Relaxed structures: Ge4S2SeTe

The S and Te atoms of Ge4S2SeTe were arranged in different patterns on the sites that they share. All patterns used one cell of 16 atoms with 6 of these sites, and the atoms and the lattice relaxed.

Ge4S2SeTe (R3m), R3m order with 20% unlike pairs, relaxed in r2SCAN (VASP):
{"group": "R3m", "cell": {"a": 3.912, "c": 42.321}, "sites": [["Ge", "3a", 0, 0, 0.134], ["Ge", "3a", 0, 0, 0.3747], ["Ge", "3a", 0, 0, 0.6285], ["Ge", "3a", 0, 0, 0.8839], ["S", "3a", 0, 0, 0.2451], ["S", "3a", 0, 0, 0.9898], ["Se", "3a", 0, 0, 0.4988], ["Te", "3a", 0, 0, 0.7452]]}

Ge4S2SeTe (R3m), R3m order with 20% unlike pairs, relaxed in PBEsol (Quantum ESPRESSO) (doubtful: it relaxed to a cell whose proportions differ from the given one's by over 8%):
{"group": "R3m", "cell": {"a": 3.91, "c": 39.056}, "sites": [["Ge", "3a", 0, 0, 0.1174], ["Ge", "3a", 0, 0, 0.3735], ["Ge", "3a", 0, 0, 0.6295], ["Ge", "3a", 0, 0, 0.868], ["S", "3a", 0, 0, 0.0076], ["S", "3a", 0, 0, 0.7517], ["Se", "3a", 0, 0, 0.4984], ["Te", "3a", 0, 0, 0.2538]]}

Ge4S2SeTe (R3m), R3m order with 40% unlike pairs, relaxed in r2SCAN (VASP):
{"group": "R3m", "cell": {"a": 3.908, "c": 42.507}, "sites": [["Ge", "3a", 0, 0, 0.1198], ["Ge", "3a", 0, 0, 0.3736], ["Ge", "3a", 0, 0, 0.6149], ["Ge", "3a", 0, 0, 0.8703], ["S", "3a", 0, 0, 0.2541], ["S", "3a", 0, 0, 0.7587], ["Se", "3a", 0, 0, 0.5054], ["Te", "3a", 0, 0, 0.0032]]}

Ge4S2SeTe (R3m), R3m order with 40% unlike pairs, relaxed in PBEsol (Quantum ESPRESSO) (doubtful: it relaxed to a cell whose proportions differ from the given one's by over 8%):
{"group": "R3m", "cell": {"a": 3.908, "c": 39.115}, "sites": [["Ge", "3a", 0, 0, 0.1215], ["Ge", "3a", 0, 0, 0.3776], ["Ge", "3a", 0, 0, 0.6163], ["Ge", "3a", 0, 0, 0.8726], ["S", "3a", 0, 0, 0.251], ["S", "3a", 0, 0, 0.7559], ["Se", "3a", 0, 0, 0.503], ["Te", "3a", 0, 0, 0.0021]]}

Ge4S2SeTe (R3m), R3m order with 30% unlike pairs, relaxed in r2SCAN (VASP):
{"group": "R3m", "cell": {"a": 3.91, "c": 84.851}, "sites": [["Ge", "3a", 0, 0, 0.0662], ["Ge", "3a", 0, 0, 0.1934], ["Ge", "3a", 0, 0, 0.3134], ["Ge", "3a", 0, 0, 0.441], ["Ge", "3a", 0, 0, 0.5657], ["Ge", "3a", 0, 0, 0.6866], ["Ge", "3a", 0, 0, 0.814], ["Ge", "3a", 0, 0, 0.9411], ["S", "3a", 0, 0, 0.1215], ["S", "3a", 0, 0, 0.6217], ["S", "3a", 0, 0, 0.8738], ["S", "3a", 0, 0, 0.994], ["Se", "3a", 0, 0, 0.2482], ["Se", "3a", 0, 0, 0.7485], ["Te", "3a", 0, 0, 0.3718], ["Te", "3a", 0, 0, 0.4992]]}

Ge4S2SeTe (R3m), R3m order with 30% unlike pairs, relaxed in PBEsol (Quantum ESPRESSO) (doubtful: it relaxed to a cell whose proportions differ from the given one's by over 8%):
{"group": "R3m", "cell": {"a": 3.909, "c": 78.189}, "sites": [["Ge", "3a", 0, 0, 0.0597], ["Ge", "3a", 0, 0, 0.1879], ["Ge", "3a", 0, 0, 0.3156], ["Ge", "3a", 0, 0, 0.4353], ["Ge", "3a", 0, 0, 0.5597], ["Ge", "3a", 0, 0, 0.6876], ["Ge", "3a", 0, 0, 0.8072], ["Ge", "3a", 0, 0, 0.9349], ["S", "3a", 0, 0, 0.0048], ["S", "3a", 0, 0, 0.1245], ["S", "3a", 0, 0, 0.3769], ["S", "3a", 0, 0, 0.877], ["Se", "3a", 0, 0, 0.2502], ["Se", "3a", 0, 0, 0.7505], ["Te", "3a", 0, 0, 0.5001], ["Te", "3a", 0, 0, 0.6279]]}

Ge4S2SeTe (R3m), R3m order with 10% unlike pairs, relaxed in r2SCAN (VASP):
{"group": "R3m", "cell": {"a": 3.911, "c": 84.67}, "sites": [["Ge", "3a", 0, 0, 0.0572], ["Ge", "3a", 0, 0, 0.1837], ["Ge", "3a", 0, 0, 0.3122], ["Ge", "3a", 0, 0, 0.4325], ["Ge", "3a", 0, 0, 0.5641], ["Ge", "3a", 0, 0, 0.6848], ["Ge", "3a", 0, 0, 0.8047], ["Ge", "3a", 0, 0, 0.9398], ["S", "3a", 0, 0, 0.004], ["S", "3a", 0, 0, 0.1243], ["S", "3a", 0, 0, 0.3765], ["S", "3a", 0, 0, 0.6315], ["Se", "3a", 0, 0, 0.2572], ["Se", "3a", 0, 0, 0.75], ["Te", "3a", 0, 0, 0.4986], ["Te", "3a", 0, 0, 0.8789]]}

Ge4S2SeTe (R3m), R3m order with 10% unlike pairs, relaxed in PBEsol (Quantum ESPRESSO) (doubtful: it relaxed to a cell whose proportions differ from the given one's by over 8%):
{"group": "R3m", "cell": {"a": 3.907, "c": 78.122}, "sites": [["Ge", "3a", 0, 0, 0.0586], ["Ge", "3a", 0, 0, 0.1948], ["Ge", "3a", 0, 0, 0.3143], ["Ge", "3a", 0, 0, 0.4339], ["Ge", "3a", 0, 0, 0.5665], ["Ge", "3a", 0, 0, 0.6866], ["Ge", "3a", 0, 0, 0.8145], ["Ge", "3a", 0, 0, 0.9421], ["S", "3a", 0, 0, 0.3697], ["S", "3a", 0, 0, 0.6251], ["S", "3a", 0, 0, 0.8774], ["S", "3a", 0, 0, 0.9974], ["Se", "3a", 0, 0, 0.2514], ["Se", "3a", 0, 0, 0.7436], ["Te", "3a", 0, 0, 0.1217], ["Te", "3a", 0, 0, 0.5023]]}
